Hf3Zr2TiN6 (Cm)

The starting structure is that of ZrN (Fm-3m), with 1/2 of the Zr replaced by Hf and 1/6 of the Zr replaced by Ti in one ordered arrangement.

Method
The geometry is from PBE (VASP, 520 eV cutoff) under symmetry constraints. Values from the machine-learned potential MACE-MPA-0 follow a separate relaxation.

Computing times, on virtual CPUs of a shared server
Method | k-points | One run
PBE (VASP) | 10×5×10 | 2.4 min on 8 CPUs
MACE-MPA-0 | n/a | under 1 s on 1 CPU
One run is the wall time to compute the 12-atom cell from scratch, at fixed geometry with those k-points, plus any analysis of its bands, orbitals and charges, which differs between methods.

The density of states is a broadened average over interpolated bands, and can be 20% or more from the value at the Fermi level itself. The k-mesh alone can make changes of about 3% in the density of states, so its trend here is hardly resolved.

Structure
The crystal is monoclinic (Cm). Its primitive cell in extended XYZ format, in Å:
12
Lattice="0 3.1909 0 -1.4491 0 6.2167 6.9783 -1.5955 0.0001" pbc="T T T"
N -1.433 0 6.178
N -0.672 0 3.168
N 1.828 1.595 2.068
N 1.12 1.595 5.181
N 3.664 0 4.207
N 4.376 0 0.953
Ti 3.349 1.595 5.717
Zr 4.069 1.595 2.582
Zr 6.553 0 1.527
Hf 1.528 0 3.651
Hf 2.247 0 0.515
Hf 5.82 0 4.662

Stability
At 0 K, MACE-MPA-0 finds no imaginary vibration in a supercell of 24 atoms.

Properties
Formation energy (eV/atom): PBE gives −1.745, MACE-MPA-0 gives −1.778
Volume per atom (Å³): PBE gives 11.54, MACE-MPA-0 gives 11.56
Bulk modulus (GPa): MACE-MPA-0 gives 267
Density of states within 0.4 eV of E_F (states/eV per atom): PBE gives 0.35

It has no band gap in PBE, and the states at the Fermi level are mainly Ti d, Hf d and Zr d.